Relaxed structures: ZrCo2

In ZrCo2, every Zr atom was replaced by Ti, Hf or Ta. Each began in the structure of ZrCo2, and the atoms and the lattice relaxed within its symmetry.

ZrCo2 (Fd-3m), relaxed in PBEsol (our DFT code):
{"group": "Fd-3m", "origin": 2, "cell": {"a": 6.803}, "sites": [["Co", "16c", 0, 0, 0], ["Zr", "8b", 0.125, 0.125, 0.625]]}

TiCo2 (Fd-3m), held on the lattice of ZrCo2, spin-polarized, relaxed in PBEsol (our DFT code):
{"group": "Fd-3m", "origin": 2, "cell": {"a": 6.803}, "sites": [["Co", "16c", 0, 0, 0], ["Ti", "8b", 0.125, 0.125, 0.625]]}

TiCo2 (Fd-3m), held on the lattice of ZrCo2, spin-polarized, relaxed in LDA (VASP) (doubtful):
{"group": "Fd-3m", "origin": 2, "cell": {"a": 6.741}, "sites": [["Co", "16c", 0, 0, 0], ["Ti", "8b", 0.125, 0.125, 0.625]]}

TiCo2 (Fd-3m), held on the lattice of ZrCo2, spin-polarized, relaxed in r2SCAN (our DFT code) (doubtful):
{"group": "Fd-3m", "origin": 2, "cell": {"a": 6.84}, "sites": [["Co", "16c", 0, 0, 0], ["Ti", "8b", 0.125, 0.125, 0.625]]}
